Crystal record: SrRhGa3 (I4mm)

The starting structure is a calculated one from the Open Quantum Materials Database.

How was it computed?
The geometry is from r2SCAN (our DFT code, 500 eV cutoff) under symmetry constraints. Values from PBEsol (our DFT code) and the machine-learned potential PET-MAD-S 1.6 follow a separate relaxation.

Computing times, on virtual CPUs of a shared AMD EPYC server
Method | k-points | One run
r2SCAN (our DFT code) | 9×9×9 | 65 s on 1 CPU
r2SCAN (GPAW) | 9×9×9 | not given
PBEsol (our DFT code) | 9×9×9 | 42 s on 1 CPU
r2SCAN+SOC (our DFT code) | 9×9×9 | 1.9 min on 1 CPU
mBEEF (VASP) | 9×9×9 | not given
HSE06 (our DFT code) | 9×9×9 | 53 s on 8 CPUs
HSEsol (our DFT code) | 9×9×9 | 72 s on 8 CPUs
PET-MAD-S 1.6 | n/a | under 1 s on 1 CPU
One run is the wall time to compute the 5-atom cell from scratch, at fixed geometry with those k-points, plus any analysis of its bands, orbitals and charges, which differs between methods.

The density of states is a broadened average over interpolated bands, and can be 20% or more from the value at the Fermi level itself.

Where are the atoms?
The crystal is tetragonal (I4mm). Its primitive cell in extended XYZ format, in Å:
5
Lattice="-4.3663 0 0 0 4.3663 0 2.1831 -2.1831 -5.295" pbc="T T T"
Ga 0 0 -4.233
Ga -2.183 0 -2.605
Ga 0 2.183 -2.605
Sr -2.183 2.183 -5.292
Rh -2.183 2.183 -1.401

What does the calculation predict?
Property | r2SCAN | PBEsol | PET-MAD-S 1.6
Formation energy (eV/atom) | −0.594 | −0.549 | −0.603
Volume per atom (Å³) | 20.19 | 19.79 | 20.23
Bulk modulus (GPa) | n/a | 74 | 66
Density of states at E_F (states/eV per atom) | 0.50 | 0.53 | n/a
Shear modulus (GPa) | n/a | 29 | 23
Debye temperature from elasticity (K) | n/a | 258 | 228
Highest phonon at Γ (cm⁻¹) | n/a | 226 | 222

It has no band gap in r2SCAN, and the states at the Fermi level are mainly Ga p and Rh d. It has none in HSE06 or HSEsol either.

What is known of its stability?
At 0 K, PBEsol finds no imaginary vibration at the zone centre.